Relaxed structures from a DFT study of Se on N's site in BN (P63/mmc)

They can include metastable forms and reference structures, such as a clean host or a free molecule. Learned potentials proposed many of the starting structures, and made any amorphous part.

A periodic cell (B48N47Se, charge +1), relaxed in r2SCAN+rVV10:
96
Lattice="3.7508 -6.4965 6.5286 -7.5016 0 6.5286 -5.001 -8.662 0" pbc="T T T"
B -1.251 -0.723 1.548
B -3.749 -9.385 1.578
N -6.253 -7.94 1.554
N -3.749 -7.94 1.572
B -5.001 -7.217 1.554
B -2.497 -7.219 1.606
N -5.002 -5.773 1.568
N -2.498 -5.776 1.591
B -3.75 -5.053 1.567
B -1.246 -5.055 1.629
N -3.752 -3.609 1.57
N -1.248 -3.613 1.581
B -2.5 -2.889 1.558
B 0.003 -2.891 1.6
N -2.503 -1.444 1.552
N 0.001 -1.446 1.565
B -7.528 -10.122 4.648
B -4.996 -10.128 4.715
N -8.764 -9.382 4.71
N -6.267 -9.415 4.653
N -3.718 -9.431 4.699
B -8.803 -7.943 4.728
N -7.556 -7.209 4.705
N -2.441 -7.218 4.736
N -6.283 -5.004 4.75
N -3.73 -5.019 4.71
B -3.748 -3.574 4.682
N -5.005 -2.872 4.747
N -2.498 -2.887 4.667
N -4.996 -11.554 4.771
N -2.487 -11.568 4.834
B -2.459 -10.144 4.753
N -1.229 -9.393 4.806
B -1.194 -7.952 4.793
B -7.529 -5.756 4.785
B -2.477 -5.764 4.763
N -1.242 -5.049 4.807
B -6.271 -3.559 4.78
B -1.248 -3.608 4.75
B -5.011 -1.433 4.797
B -3.743 -12.277 4.853
B -6.435 -8.039 4.871
B -3.561 -8.05 4.898
N 0.023 -7.214 4.901
B 0.011 -5.773 4.892
B -5.007 -5.564 4.915
N 1.251 -5.048 4.939
Se -5.004 -7.227 5.874
B -3.753 -13.713 8.096
N -3.754 -12.268 8.126
B -2.502 -11.546 8.131
N -10 -10.107 8.142
B -0.003 -7.218 8.114
N -0.004 -5.774 8.113
N -6.252 -12.27 8.166
B -7.501 -11.55 8.199
B -5.002 -11.546 8.179
N -7.499 -10.104 8.229
N -2.504 -10.102 8.199
B -8.75 -9.385 8.193
B -1.251 -9.383 8.158
N -8.747 -7.94 8.21
N -1.255 -7.939 8.185
B -1.253 -5.053 8.172
N -6.249 -3.613 8.209
N -3.751 -3.612 8.23
B -5 -2.888 8.194
N -5.002 -10.101 8.289
B -3.748 -9.383 8.344
B -7.502 -7.221 8.347
B -2.498 -7.22 8.337
N -7.497 -5.778 8.278
N -2.505 -5.777 8.28
B -6.249 -5.051 8.348
B -6.254 -9.384 8.358
B -3.751 -5.05 8.355
N -6.257 -7.944 8.518
N -3.744 -7.943 8.509
N -5.001 -5.768 8.515
B -5 -7.218 8.582
B -7.514 -14.437 11.444
N -6.273 -13.711 11.364
B -8.742 -12.282 11.434
B -6.259 -12.271 11.401
N -7.498 -11.551 11.433
N -5.009 -11.541 11.387
B -7.486 -10.112 11.423
B -5.003 -10.096 11.441
N -3.761 -9.363 11.424
N -2.501 -7.214 11.442
N -8.753 -13.716 11.493
N -6.246 -9.381 11.479
B -6.236 -7.939 11.49
B -3.752 -7.924 11.479
N -4.997 -7.21 11.53
B -5.001 -5.77 11.507

A periodic cell (B48N47Se, charge -1), relaxed in r2SCAN+rVV10:
96
Lattice="3.7508 -6.4965 6.5286 -7.5016 0 6.5286 -5.001 -8.662 0" pbc="T T T"
B -3.748 -9.382 1.548
N -6.256 -7.939 1.496
N -3.747 -7.941 1.506
B -5.001 -7.217 1.532
N -5.001 -5.77 1.503
B -3.749 -5.056 1.537
N -2.503 -1.445 1.539
N 0.001 -1.444 1.531
B -1.252 -0.719 1.522
B -2.498 -7.222 1.583
N -2.494 -5.777 1.558
B -1.241 -5.06 1.631
N -3.751 -3.609 1.553
N -1.246 -3.614 1.579
B -2.499 -2.89 1.551
B 0.003 -2.887 1.6
N -6.237 -9.388 4.58
N -3.754 -9.394 4.646
N -7.507 -7.2 4.608
N -3.741 -5.056 4.627
B -7.488 -10.099 4.673
B -4.999 -10.115 4.666
N -8.745 -9.38 4.749
B -8.74 -7.93 4.732
B -6.22 -7.916 4.67
B -3.77 -7.93 4.738
N -2.495 -7.205 4.676
B -7.516 -5.765 4.701
B -5.007 -5.805 4.714
B -2.494 -5.768 4.71
N -6.268 -5.052 4.65
B -3.748 -3.616 4.698
N -2.493 -2.887 4.705
N -4.997 -11.557 4.778
B -2.508 -10.101 4.773
N -1.254 -9.378 4.843
B -1.259 -7.931 4.811
N -1.242 -5.05 4.814
B -6.251 -3.619 4.779
B -1.246 -3.611 4.769
N -4.999 -2.888 4.776
B -4.99 -1.445 4.833
B -3.75 -12.272 4.87
N -2.501 -11.548 4.855
N -0.004 -7.213 4.929
B 0.002 -5.77 4.911
N 1.254 -5.052 4.962
Se -5.012 -7.225 6.163
B -3.754 -13.713 8.071
N -3.755 -12.266 8.091
B -2.5 -11.547 8.106
N -9.999 -10.108 8.129
B -0.004 -7.219 8.122
N -0.007 -5.774 8.107
N -6.253 -12.271 8.184
B -7.502 -11.548 8.232
B -5.002 -11.541 8.183
N -2.501 -10.105 8.203
B -8.751 -9.384 8.207
B -1.25 -9.384 8.167
N -8.749 -7.941 8.22
N -1.251 -7.941 8.218
B -1.259 -5.056 8.191
N -6.252 -3.608 8.236
B -5 -2.887 8.213
N -7.502 -10.106 8.271
N -5.002 -10.099 8.32
N -7.494 -5.779 8.312
N -2.507 -5.777 8.327
N -3.75 -3.608 8.274
B -6.258 -9.379 8.416
B -3.741 -9.381 8.384
B -7.501 -7.228 8.397
B -2.499 -7.228 8.391
B -6.242 -5.047 8.401
B -3.759 -5.048 8.416
B -5 -7.22 8.482
N -6.276 -7.955 8.616
N -3.724 -7.956 8.595
N -5.002 -5.747 8.609
N -6.246 -13.711 11.379
B -6.253 -12.267 11.404
N -7.504 -11.544 11.445
N -5.012 -11.538 11.368
B -7.508 -10.099 11.446
B -5.003 -10.1 11.445
N -3.747 -9.386 11.438
B -7.494 -14.436 11.461
N -8.746 -13.712 11.5
B -8.753 -12.267 11.45
N -6.255 -9.379 11.499
B -6.253 -7.935 11.498
B -3.745 -7.942 11.483
N -4.997 -7.218 11.54
N -2.491 -7.218 11.464
B -4.996 -5.774 11.513

A periodic cell (B48N47Se, atomic moments summing to 0.5 μB), relaxed in r2SCAN+rVV10:
96
Lattice="3.7508 -6.4965 6.5286 -7.5016 0 6.5286 -5.001 -8.662 0" pbc="T T T"
N -6.254 -7.94 1.523
N -3.748 -7.941 1.532
B -5 -7.218 1.54
N -5.002 -5.772 1.532
N -2.503 -1.445 1.549
N 0.001 -1.446 1.547
B -1.25 -0.721 1.537
B -3.749 -9.384 1.562
B -2.497 -7.22 1.591
N -2.496 -5.776 1.57
B -3.749 -5.054 1.551
B -1.244 -5.058 1.627
N -3.752 -3.609 1.563
N -1.247 -3.613 1.579
B -2.499 -2.89 1.557
B 0.003 -2.89 1.599
N -6.257 -9.409 4.634
B -7.513 -10.115 4.67
B -4.997 -10.12 4.702
N -8.757 -9.38 4.738
N -3.733 -9.418 4.681
B -8.776 -7.935 4.739
N -7.533 -7.206 4.671
N -2.46 -7.208 4.711
B -2.482 -5.765 4.742
N -6.277 -5.025 4.711
N -3.727 -5.029 4.679
B -3.749 -3.588 4.696
N -2.495 -2.888 4.691
N -4.994 -11.555 4.778
N -2.495 -11.557 4.844
B -2.479 -10.123 4.766
N -1.235 -9.388 4.826
B -6.345 -7.992 4.797
B -3.645 -8 4.828
B -1.222 -7.943 4.804
B -7.52 -5.762 4.754
B -5.001 -5.656 4.839
N -1.239 -5.047 4.812
B -6.263 -3.586 4.784
B -1.243 -3.608 4.763
N -5.005 -2.874 4.767
B -5.005 -1.433 4.821
B -3.747 -12.275 4.862
N 0.01 -7.211 4.914
B 0.007 -5.769 4.902
N 1.255 -5.05 4.951
Se -5.01 -7.217 6.016
B -3.753 -13.713 8.085
N -3.754 -12.267 8.109
B -2.5 -11.547 8.12
N -9.999 -10.108 8.136
B -0.003 -7.219 8.122
N -0.005 -5.774 8.113
N -6.252 -12.271 8.175
B -7.501 -11.549 8.214
B -5.001 -11.544 8.181
N -7.5 -10.105 8.249
N -2.503 -10.104 8.204
B -8.75 -9.385 8.198
B -1.251 -9.384 8.165
N -8.748 -7.941 8.212
N -1.253 -7.94 8.204
B -1.255 -5.054 8.182
N -6.25 -3.612 8.221
B -5 -2.888 8.203
N -5.001 -10.1 8.306
N -7.495 -5.779 8.293
N -2.506 -5.778 8.305
N -3.751 -3.611 8.252
B -6.255 -9.383 8.386
B -3.745 -9.382 8.366
B -7.502 -7.224 8.369
B -2.498 -7.224 8.367
B -6.246 -5.05 8.372
B -3.754 -5.05 8.385
N -6.266 -7.949 8.566
N -3.736 -7.949 8.557
B -5.001 -7.219 8.56
N -5.001 -5.759 8.564
N -6.261 -13.708 11.374
B -8.749 -12.274 11.442
B -6.255 -12.266 11.405
N -7.502 -11.549 11.44
N -5.009 -11.541 11.381
B -7.492 -10.107 11.435
B -5.004 -10.101 11.445
N -3.756 -9.374 11.433
B -7.504 -14.434 11.455
N -8.75 -13.713 11.498
N -6.248 -9.378 11.489
B -6.246 -7.936 11.497
B -3.752 -7.934 11.485
N -4.999 -7.213 11.537
N -2.502 -7.213 11.457
B -4.998 -5.771 11.513

A periodic cell (B100N99Se, charge +1), relaxed in r2SCAN+rVV10:
200
Lattice="12.5026 0 0 6.2513 10.8276 0 0 0 13.0573" pbc="T T T"
N 1.25 0.723 1.61
N 3.751 0.723 1.589
N 6.251 0.723 1.578
N 8.751 0.723 1.586
N 11.252 0.723 1.606
B 2.501 1.444 1.595
B 5.001 1.445 1.58
B 7.5 1.445 1.577
B 10.001 1.444 1.591
B 12.502 1.444 1.601
N 2.5 2.888 1.605
N 5.001 2.888 1.59
N 7.501 2.888 1.588
N 10.002 2.888 1.602
N 12.502 2.888 1.615
B 3.751 3.611 1.589
B 6.251 3.61 1.585
B 8.75 3.61 1.587
B 11.251 3.611 1.598
B 13.753 3.611 1.599
N 3.751 5.054 1.591
N 6.251 5.053 1.591
N 8.751 5.053 1.59
N 11.252 5.054 1.595
N 13.753 5.054 1.595
B 5.001 5.775 1.584
B 7.501 5.775 1.584
B 10.001 5.776 1.582
B 12.502 5.776 1.583
B 15.003 5.776 1.582
N 5.001 7.219 1.586
N 7.501 7.219 1.587
N 10.002 7.219 1.58
N 12.502 7.219 1.578
N 15.003 7.219 1.58
B 6.251 7.94 1.582
B 8.751 7.94 1.578
B 11.252 7.941 1.572
B 13.752 7.941 1.571
B 16.253 7.94 1.577
N 6.251 9.384 1.596
N 8.752 9.384 1.587
N 11.252 9.384 1.574
N 13.752 9.385 1.573
N 16.253 9.384 1.584
B 7.502 10.106 1.591
B 10.002 10.106 1.576
B 12.502 10.106 1.569
B 15.002 10.106 1.574
B 17.503 10.106 1.588
B 3.793 0.715 4.737
B 8.707 0.716 4.719
N 2.545 1.447 4.732
N 9.956 1.447 4.719
N 11.228 3.654 4.74
N 13.775 3.652 4.738
B 11.238 5.1 4.741
B 13.765 5.1 4.73
B 6.251 9.362 4.743
B 8.783 9.355 4.728
B 16.221 9.355 4.702
N 7.524 10.068 4.718
N 14.99 10.102 4.734
N 17.48 10.069 4.703
B 6.251 0.721 4.8
N 5.014 1.449 4.792
N 7.487 1.45 4.782
B 2.521 2.903 4.768
B 5.008 2.892 4.814
B 7.493 2.892 4.813
B 9.979 2.903 4.766
N 3.756 3.616 4.801
N 6.251 3.615 4.845
N 8.745 3.616 4.805
B 3.755 5.063 4.803
B 6.251 5.057 4.845
B 8.746 5.063 4.815
N 5.002 5.778 4.83
N 7.499 5.778 4.841
N 9.992 5.79 4.791
N 12.502 5.793 4.759
N 15.011 5.789 4.774
B 4.997 7.215 4.79
B 7.505 7.215 4.803
B 10.006 7.225 4.802
B 12.502 7.233 4.8
B 14.997 7.225 4.78
N 6.251 7.937 4.781
N 8.757 7.931 4.783
N 11.253 7.945 4.818
N 13.751 7.945 4.801
N 16.247 7.931 4.755
B 11.261 9.383 4.805
B 13.743 9.383 4.789
N 10.014 10.102 4.759
N 12.502 10.109 4.814
B 1.423 0.623 4.912
B 11.078 0.623 4.901
B 12.501 3.092 4.926
Se 12.501 1.44 5.929
N 6.251 0.723 8.127
N 4.998 2.887 8.148
N 7.504 2.887 8.148
B 6.251 3.609 8.135
N 6.251 5.053 8.123
N 8.753 5.051 8.148
B 5 5.775 8.141
B 7.501 5.774 8.135
N 7.5 7.22 8.148
N 10.001 7.218 8.13
N 12.502 7.217 8.141
N 15.004 7.218 8.144
B 11.252 7.94 8.136
B 13.753 7.94 8.143
N 11.251 9.384 8.132
N 13.754 9.384 8.138
B 12.502 10.106 8.134
N 3.747 0.722 8.229
N 8.755 0.722 8.236
B 4.999 1.443 8.164
B 7.503 1.443 8.167
B 3.748 3.608 8.201
B 8.753 3.608 8.197
N 11.253 5.049 8.239
N 13.752 5.05 8.246
N 3.749 5.051 8.159
B 10.003 5.773 8.169
B 12.502 5.775 8.216
B 15.002 5.774 8.181
N 5.002 7.22 8.157
B 6.251 7.942 8.201
B 8.751 7.941 8.166
B 16.254 7.941 8.18
N 8.749 9.386 8.231
N 16.256 9.386 8.242
B 10.002 10.105 8.203
B 15.003 10.105 8.212
N 2.497 2.885 8.312
N 10.005 2.885 8.312
N 6.251 9.388 8.313
B 2.503 1.441 8.381
B 9.999 1.441 8.385
B 11.252 3.612 8.386
B 13.752 3.612 8.388
B 7.505 10.104 8.382
B 17.5 10.104 8.387
N 1.257 0.718 8.541
N 11.246 0.718 8.545
N 12.502 2.894 8.545
B 12.503 1.443 8.615
B 3.758 0.723 11.439
B 6.257 0.725 11.404
B 8.758 0.725 11.448
N 5.007 1.447 11.414
N 7.508 1.446 11.418
B 5.007 2.891 11.424
B 7.507 2.89 11.423
N 3.756 3.612 11.448
N 6.257 3.612 11.412
N 8.758 3.611 11.441
B 3.757 5.056 11.437
B 6.257 5.056 11.416
B 8.758 5.055 11.426
N 5.006 5.778 11.422
N 7.508 5.777 11.414
N 10.01 5.776 11.426
N 12.51 5.777 11.445
N 15.009 5.778 11.439
B 5.007 7.221 11.435
B 7.508 7.221 11.425
B 10.009 7.22 11.409
B 12.51 7.221 11.412
B 15.01 7.222 11.425
N 6.258 7.943 11.446
N 8.759 7.942 11.416
N 11.259 7.942 11.395
N 13.759 7.944 11.408
N 16.26 7.944 11.435
B 8.759 9.386 11.439
B 11.259 9.386 11.395
B 13.759 9.387 11.407
N 10.009 10.107 11.415
N 12.509 10.108 11.39
N 15.009 10.109 11.435
B 1.259 0.723 11.516
B 11.258 0.724 11.521
N 2.508 1.446 11.493
N 10.008 1.446 11.498
N 12.51 1.446 11.543
B 2.507 2.89 11.487
B 10.008 2.89 11.485
B 12.509 2.891 11.525
N 11.258 3.612 11.504
N 13.76 3.612 11.508
B 11.26 5.055 11.458
B 13.76 5.055 11.466
B 6.258 9.386 11.485
B 16.26 9.387 11.459
N 7.509 10.107 11.492
N 17.51 10.108 11.502

A periodic cell (B100N99Se, charge -1), relaxed in r2SCAN+rVV10:
200
Lattice="12.5026 0 0 6.2513 10.8276 0 0 0 13.0573" pbc="T T T"
N 1.252 0.722 1.562
N 3.752 0.722 1.579
N 6.251 0.722 1.587
N 8.75 0.722 1.573
N 11.249 0.721 1.556
B 2.497 1.443 1.581
B 5 1.443 1.589
B 7.501 1.443 1.586
B 10.004 1.443 1.574
B 12.501 1.444 1.604
N 2.5 2.889 1.574
N 5.001 2.888 1.591
N 7.501 2.888 1.589
N 10.001 2.889 1.568
N 12.502 2.891 1.561
B 3.748 3.609 1.59
B 6.251 3.609 1.597
B 8.753 3.609 1.585
B 11.254 3.608 1.578
B 13.749 3.608 1.581
N 3.75 5.054 1.592
N 6.251 5.054 1.598
N 8.751 5.054 1.589
N 11.252 5.056 1.578
N 13.752 5.056 1.581
B 5 5.776 1.597
B 7.502 5.776 1.595
B 10.003 5.775 1.588
B 12.502 5.775 1.585
B 15.001 5.775 1.591
N 5 7.219 1.589
N 7.502 7.219 1.588
N 10.002 7.22 1.588
N 12.502 7.22 1.588
N 15.002 7.22 1.589
B 6.251 7.944 1.585
B 8.752 7.942 1.587
B 11.252 7.941 1.59
B 13.751 7.941 1.59
B 16.252 7.942 1.587
N 6.251 9.384 1.568
N 8.753 9.384 1.577
N 11.252 9.384 1.586
N 13.751 9.384 1.585
N 16.251 9.384 1.574
B 7.501 10.11 1.576
B 10.001 10.107 1.583
B 12.502 10.106 1.589
B 15.002 10.107 1.58
B 17.503 10.109 1.574
N 2.5 1.455 4.643
N 10.005 1.458 4.617
N 11.243 3.604 4.632
N 13.761 3.6 4.635
N 7.493 10.101 4.64
N 17.517 10.105 4.616
B 1.22 0.739 4.737
B 3.74 0.729 4.736
B 8.767 0.731 4.717
B 11.295 0.749 4.707
B 12.5 2.844 4.724
B 2.508 2.892 4.689
B 9.995 2.893 4.676
B 11.252 5.04 4.729
B 13.753 5.037 4.724
B 6.252 9.377 4.677
B 8.742 9.391 4.733
B 16.269 9.394 4.712
B 6.253 0.725 4.817
N 5 1.446 4.801
N 7.505 1.447 4.792
B 5.002 2.89 4.815
B 7.502 2.89 4.81
N 3.759 3.614 4.784
N 8.745 3.615 4.776
B 3.753 5.053 4.81
B 8.75 5.054 4.811
N 5.002 5.775 4.844
N 10.002 5.773 4.795
N 12.504 5.77 4.771
N 15.003 5.772 4.791
B 5.003 7.218 4.803
B 7.501 7.218 4.81
B 10.001 7.218 4.818
B 12.504 7.213 4.825
B 15.007 7.218 4.81
N 6.252 7.933 4.772
N 8.751 7.942 4.797
N 11.253 7.94 4.842
N 13.756 7.941 4.832
N 16.257 7.943 4.783
B 11.25 9.387 4.83
B 13.761 9.388 4.819
N 10 10.108 4.778
N 12.505 10.108 4.839
N 15.01 10.11 4.758
N 6.252 3.611 4.853
B 6.252 5.054 4.855
N 7.501 5.776 4.852
Se 12.501 1.444 6.206
N 6.252 0.721 8.147
B 6.251 3.607 8.143
N 6.251 5.052 8.132
B 7.503 5.775 8.141
N 10.002 7.218 8.148
B 11.252 7.939 8.148
B 12.503 10.105 8.148
B 4.999 1.441 8.188
B 7.505 1.441 8.189
N 4.997 2.886 8.171
N 7.505 2.886 8.168
B 3.741 3.603 8.226
B 8.761 3.603 8.218
N 3.748 5.05 8.182
N 8.754 5.05 8.166
B 4.999 5.775 8.15
B 10.005 5.772 8.189
B 12.502 5.774 8.248
B 15.001 5.773 8.206
N 5.002 7.221 8.181
N 7.5 7.221 8.168
N 12.503 7.217 8.161
N 15.003 7.218 8.166
B 8.752 7.943 8.186
B 13.753 7.939 8.157
B 16.253 7.942 8.205
B 6.251 7.95 8.224
N 11.252 9.383 8.15
N 13.753 9.383 8.159
B 10.002 10.105 8.236
B 15.003 10.105 8.246
N 3.752 0.72 8.282
N 8.751 0.72 8.288
N 11.252 5.054 8.289
N 13.753 5.054 8.297
N 8.753 9.383 8.282
N 16.252 9.382 8.295
B 2.502 1.433 8.449
N 2.495 2.883 8.37
N 10.008 2.883 8.366
N 6.251 9.39 8.368
B 7.51 10.109 8.448
B 10.001 1.434 8.452
B 12.502 1.443 8.523
B 11.26 3.614 8.452
B 13.745 3.614 8.455
B 17.495 10.109 8.455
N 1.276 0.706 8.649
N 11.226 0.706 8.655
N 12.503 2.916 8.654
B 6.252 0.725 11.429
N 5.001 1.446 11.441
N 7.501 1.446 11.444
B 5.001 2.89 11.446
B 7.502 2.89 11.445
N 6.251 3.611 11.43
B 6.251 5.054 11.431
B 8.751 5.055 11.445
N 5.001 5.776 11.437
N 7.501 5.776 11.429
N 10.001 5.777 11.446
B 7.502 7.22 11.445
B 10.002 7.22 11.43
B 12.502 7.22 11.429
B 15.004 7.22 11.442
N 8.752 7.941 11.44
N 11.252 7.942 11.414
N 13.753 7.942 11.423
B 11.252 9.386 11.421
B 13.753 9.386 11.428
N 12.503 10.108 11.413
B 1.249 0.725 11.536
B 3.749 0.725 11.472
B 8.753 0.725 11.474
B 11.253 0.724 11.537
N 2.502 1.447 11.524
N 10 1.447 11.528
B 2.501 2.89 11.512
B 10.001 2.89 11.511
B 12.502 2.889 11.539
N 3.752 3.612 11.47
N 8.75 3.612 11.465
N 11.25 3.613 11.529
N 13.755 3.613 11.531
B 3.751 5.054 11.454
B 11.252 5.054 11.478
B 13.753 5.054 11.486
N 12.502 5.777 11.464
N 15.004 5.776 11.456
B 5.002 7.22 11.452
N 6.252 7.94 11.467
N 16.254 7.941 11.454
B 6.252 9.385 11.509
B 8.751 9.386 11.468
B 16.255 9.385 11.483
N 7.501 10.105 11.523
N 10.002 10.108 11.45
N 15.003 10.107 11.46
N 17.504 10.105 11.527
N 12.502 1.446 11.565

A periodic cell (B100N99Se, atomic moments summing to 0.5 μB), relaxed in r2SCAN+rVV10:
200
Lattice="12.5026 0 0 6.2513 10.8276 0 0 0 13.0573" pbc="T T T"
N 1.251 0.722 1.584
N 3.751 0.722 1.59
N 6.251 0.722 1.589
N 8.751 0.722 1.587
N 11.251 0.722 1.58
B 2.499 1.444 1.591
B 5.001 1.444 1.591
B 7.501 1.444 1.589
B 10.003 1.444 1.587
B 12.502 1.444 1.599
N 2.501 2.888 1.593
N 5.001 2.888 1.596
N 7.501 2.888 1.595
N 10.002 2.888 1.59
N 12.502 2.889 1.588
B 3.75 3.61 1.595
B 6.251 3.61 1.597
B 8.752 3.61 1.593
B 11.253 3.609 1.592
B 13.752 3.609 1.593
N 3.751 5.054 1.597
N 6.251 5.054 1.6
N 8.752 5.054 1.595
N 11.252 5.054 1.593
N 13.753 5.054 1.594
B 5.001 5.775 1.596
B 7.502 5.775 1.596
B 10.002 5.775 1.592
B 12.502 5.776 1.591
B 15.003 5.775 1.593
N 5.001 7.219 1.592
N 7.502 7.219 1.592
N 10.002 7.219 1.591
N 12.502 7.22 1.59
N 15.002 7.219 1.591
B 6.251 7.942 1.589
B 8.752 7.941 1.588
B 11.252 7.941 1.588
B 13.752 7.941 1.588
B 16.253 7.941 1.589
N 6.251 9.384 1.585
N 8.752 9.384 1.587
N 11.252 9.384 1.587
N 13.752 9.384 1.586
N 16.252 9.384 1.585
B 7.501 10.108 1.586
B 10.002 10.106 1.586
B 12.502 10.106 1.586
B 15.002 10.106 1.584
B 17.503 10.107 1.585
B 3.771 0.724 4.748
B 8.734 0.724 4.733
N 2.528 1.454 4.703
N 9.976 1.456 4.687
B 2.517 2.899 4.747
B 9.986 2.9 4.74
N 11.232 3.634 4.708
N 13.773 3.632 4.709
B 11.244 5.075 4.748
B 13.762 5.074 4.741
B 6.252 9.367 4.726
B 8.764 9.37 4.742
B 16.244 9.371 4.722
N 7.51 10.079 4.695
N 17.498 10.08 4.679
B 1.341 0.67 4.85
B 6.253 0.724 4.821
B 11.166 0.674 4.829
N 5.009 1.449 4.808
N 7.496 1.449 4.8
B 5.007 2.892 4.824
B 7.498 2.893 4.822
N 3.761 3.617 4.804
N 8.743 3.619 4.803
B 3.756 5.059 4.816
B 8.748 5.059 4.823
N 5.003 5.777 4.846
N 9.997 5.784 4.805
N 12.504 5.784 4.777
N 15.01 5.783 4.793
B 5.002 7.216 4.806
B 7.503 7.216 4.816
B 10.005 7.222 4.821
B 12.504 7.225 4.824
B 15.003 7.223 4.806
N 6.253 7.931 4.787
N 8.755 7.936 4.8
N 11.254 7.944 4.841
N 13.754 7.945 4.829
N 16.252 7.936 4.781
B 11.256 9.386 4.828
B 13.752 9.387 4.817
N 10.008 10.106 4.78
N 12.504 10.109 4.839
N 15 10.106 4.761
B 12.502 2.998 4.862
N 6.252 3.614 4.858
B 6.252 5.056 4.858
N 7.5 5.777 4.855
Se 12.497 1.439 6.068
N 6.251 0.722 8.145
B 6.251 3.608 8.144
N 6.251 5.052 8.133
B 7.502 5.774 8.143
N 10.002 7.217 8.146
B 11.252 7.939 8.15
N 11.251 9.384 8.149
B 12.503 10.105 8.149
B 4.999 1.442 8.183
B 7.504 1.442 8.184
N 4.998 2.886 8.166
N 7.505 2.886 8.164
B 3.745 3.606 8.221
B 8.757 3.606 8.214
N 8.754 5.05 8.163
N 3.749 5.05 8.177
B 5 5.774 8.151
B 10.004 5.772 8.186
B 12.503 5.774 8.239
B 15.001 5.773 8.2
N 5.002 7.221 8.175
N 7.5 7.221 8.164
N 12.503 7.216 8.159
N 15.004 7.217 8.162
B 6.251 7.946 8.218
B 8.751 7.942 8.183
B 13.753 7.939 8.157
B 16.254 7.942 8.198
N 13.754 9.384 8.156
B 10.002 10.105 8.227
B 15.004 10.105 8.236
N 3.748 0.721 8.263
N 8.754 0.721 8.268
N 10.007 2.884 8.347
N 11.253 5.051 8.271
N 13.752 5.05 8.278
N 6.251 9.389 8.349
N 8.751 9.385 8.264
N 16.255 9.385 8.275
B 2.502 1.438 8.424
B 10 1.438 8.426
N 2.496 2.884 8.351
B 11.255 3.613 8.427
B 13.749 3.612 8.43
B 7.507 10.106 8.424
B 17.499 10.106 8.429
N 1.265 0.713 8.608
N 11.238 0.713 8.612
B 12.503 1.442 8.617
N 12.502 2.902 8.611
B 6.254 0.725 11.422
N 5.004 1.448 11.434
N 7.505 1.447 11.436
B 5.004 2.892 11.441
B 7.505 2.891 11.44
N 6.255 3.613 11.427
B 6.255 5.056 11.429
B 8.755 5.056 11.442
N 5.004 5.778 11.434
N 7.505 5.778 11.427
N 10.006 5.777 11.442
B 5.005 7.221 11.449
B 7.504 7.222 11.441
B 10.006 7.221 11.426
B 12.507 7.221 11.427
B 15.008 7.222 11.439
N 8.755 7.942 11.434
N 11.256 7.943 11.411
N 13.757 7.944 11.421
N 16.257 7.944 11.449
B 11.256 9.387 11.415
B 13.757 9.388 11.423
N 10.005 10.108 11.441
N 12.506 10.109 11.408
B 1.255 0.724 11.537
B 3.754 0.725 11.463
B 8.755 0.726 11.467
B 11.256 0.725 11.539
N 2.506 1.447 11.516
N 10.004 1.447 11.519
B 2.504 2.89 11.507
B 10.005 2.89 11.505
B 12.506 2.891 11.543
N 3.754 3.613 11.464
N 8.755 3.612 11.459
N 11.255 3.613 11.524
N 13.757 3.613 11.526
B 3.754 5.056 11.451
B 11.256 5.056 11.475
B 13.757 5.056 11.482
N 12.507 5.778 11.461
N 15.007 5.778 11.453
N 6.254 7.944 11.462
B 6.255 9.387 11.504
B 8.755 9.386 11.462
B 16.257 9.388 11.477
N 7.506 10.107 11.515
N 15.006 10.109 11.453
N 17.507 10.108 11.521
N 12.507 1.446 11.563

A periodic cell (B48N47Se, charge +1), relaxed in HSE06:
96
Lattice="3.7508 -6.4965 6.5286 -7.5016 0 6.5286 -5.001 -8.662 0" pbc="T T T"
B -3.749 -9.385 1.589
N -6.252 -7.94 1.569
N -3.75 -7.94 1.585
B -5.001 -7.218 1.565
B -2.499 -7.219 1.613
N -5.002 -5.774 1.582
N -2.499 -5.776 1.599
B -3.751 -5.053 1.58
B -1.248 -5.054 1.63
N -3.752 -3.609 1.582
N -1.248 -3.612 1.59
B -2.5 -2.889 1.571
B 0.002 -2.889 1.607
N -2.502 -1.444 1.567
N 0.001 -1.445 1.579
B -1.25 -0.722 1.563
B -7.531 -10.124 4.686
B -4.996 -10.129 4.747
N -8.766 -9.382 4.743
N -6.274 -9.42 4.696
N -3.714 -9.435 4.736
B -8.805 -7.943 4.75
N -7.559 -7.213 4.735
N -3.729 -5.011 4.736
B -3.748 -3.571 4.711
N -2.5 -2.885 4.709
N -4.996 -11.555 4.796
N -2.484 -11.569 4.846
B -2.457 -10.147 4.774
N -1.228 -9.394 4.822
B -1.193 -7.952 4.803
N -2.439 -7.22 4.763
B -7.528 -5.757 4.798
B -2.477 -5.764 4.781
N -6.283 -4.999 4.763
N -1.242 -5.05 4.821
B -6.272 -3.556 4.785
B -1.249 -3.607 4.773
N -5.006 -2.869 4.768
B -5.013 -1.432 4.81
B -3.741 -12.277 4.858
B -3.56 -8.051 4.904
B -6.436 -8.04 4.881
N 0.025 -7.217 4.892
B 0.012 -5.775 4.886
B -5.007 -5.559 4.912
N 1.251 -5.049 4.926
Se -5 -7.215 5.851
B -3.753 -13.714 8.107
N -3.754 -12.269 8.132
B -2.502 -11.549 8.137
N -10 -10.107 8.147
B -0.002 -7.218 8.125
N -0.003 -5.774 8.122
N -6.252 -12.271 8.163
B -7.501 -11.55 8.192
B -5.002 -11.547 8.175
N -7.5 -10.105 8.215
N -2.502 -10.105 8.192
B -8.75 -9.385 8.19
B -1.251 -9.384 8.161
N -8.749 -7.94 8.202
N -1.253 -7.94 8.181
B -1.252 -5.053 8.171
N -6.25 -3.611 8.202
N -3.751 -3.61 8.217
B -5 -2.888 8.191
N -5.001 -10.102 8.263
B -6.254 -9.386 8.324
B -3.748 -9.386 8.314
B -7.503 -7.22 8.318
B -2.497 -7.22 8.31
N -7.498 -5.777 8.258
N -2.503 -5.776 8.259
B -6.25 -5.05 8.318
B -3.749 -5.049 8.324
N -3.745 -7.943 8.444
N -6.256 -7.943 8.451
B -5 -7.218 8.503
N -5 -5.769 8.451
B -7.515 -14.436 11.437
N -6.274 -13.712 11.373
B -8.739 -12.283 11.432
B -6.258 -12.272 11.403
N -7.496 -11.552 11.431
N -5.008 -11.542 11.388
B -7.485 -10.113 11.421
B -5.001 -10.095 11.43
N -3.761 -9.361 11.413
N -2.503 -7.212 11.432
N -8.754 -13.717 11.477
N -6.245 -9.382 11.462
B -6.234 -7.94 11.467
B -3.754 -7.923 11.457
N -4.998 -7.209 11.499
B -5.002 -5.77 11.483
